Relaxed structures: MnFe2Co2

In MnFe2Co2, a fraction x of the Co atoms was replaced by Ni. Every composition used one cell of 15 atoms with 6 of these sites, and the atoms and the lattice relaxed.

MnFe2Co2 (C2/m), spin-polarized, relaxed in PBEsol (doubtful):
{"group": "C2/m", "cell": {"a": 4.226, "b": 2.44, "c": 10.092, "beta": 98.06}, "sites": [["Co", "4i", 0.1999, 0, 0.6], ["Fe", "4i", 0.1007, 0.5, 0.8024], ["Mn", "2a", 0, 0, 0]]}

MnFe2Co2 (C2/m), spin-polarized, relaxed in r2SCAN (doubtful):
{"group": "C2/m", "cell": {"a": 4.458, "b": 2.576, "c": 10.511, "beta": 98.05}, "sites": [["Co", "4i", 0.1979, 0, 0.594], ["Fe", "4i", 0.0974, 0.5, 0.7925], ["Mn", "2a", 0, 0, 0]]}

Mn3Fe6Co2Ni4 (P-1), spin-polarized, relaxed in r2SCAN (doubtful):
{"group": "P-1", "cell": {"a": 4.474, "b": 4.475, "c": 10.364, "alpha": 85.83, "beta": 81.8, "gamma": 60.12}, "sites": [["Co", "2i", 0.3665, 0.1667, 0.4012], ["Fe", "2i", 0.096, 0.5004, 0.2106], ["Fe", "2i", 0.237, 0.8331, 0.7895], ["Fe", "2i", 0.4296, 0.8332, 0.2108], ["Mn", "1e", 0.5, 0.5, 0], ["Mn", "2i", 0.1674, 0.1663, 0.0001], ["Ni", "2i", 0.0317, 0.8335, 0.4031], ["Ni", "2i", 0.3008, 0.4997, 0.5969]]}

Mn3Fe6CoNi5 (Cm), spin-polarized, relaxed in r2SCAN (doubtful):
{"group": "Cm", "cell": {"a": 4.469, "b": 7.735, "c": 10.388, "beta": 98.28}, "sites": [["Co", "2a", 0.2003, 0, 0.6005], ["Fe", "2a", 0.0968, 0.5, 0.7894], ["Fe", "2a", 0.4035, 0, 0.2096], ["Fe", "4b", 0.0966, 0.1667, 0.7894], ["Fe", "4b", 0.4028, 0.3331, 0.2096], ["Mn", "2a", 0.0001, 0, 0.9995], ["Mn", "4b", 0.4998, 0.1666, 0.9995], ["Ni", "2a", 0.3033, 0.5, 0.4031], ["Ni", "4b", 0.1993, 0.3333, 0.5974], ["Ni", "4b", 0.2997, 0.1655, 0.4031]]}

MnFe2Ni2 (C2/m), spin-polarized, relaxed in PBEsol (doubtful):
{"group": "C2/m", "cell": {"a": 4.222, "b": 2.437, "c": 10.127, "beta": 98.0}, "sites": [["Fe", "4i", 0.1007, 0.5, 0.8026], ["Mn", "2a", 0, 0, 0], ["Ni", "4i", 0.2004, 0, 0.6014]]}

MnFe2Ni2 (C2/m), spin-polarized, relaxed in r2SCAN (doubtful):
{"group": "C2/m", "cell": {"a": 4.454, "b": 2.574, "c": 10.417, "beta": 98.12}, "sites": [["Fe", "4i", 0.0967, 0.5, 0.7906], ["Mn", "2a", 0, 0, 0], ["Ni", "4i", 0.1991, 0, 0.5977]]}
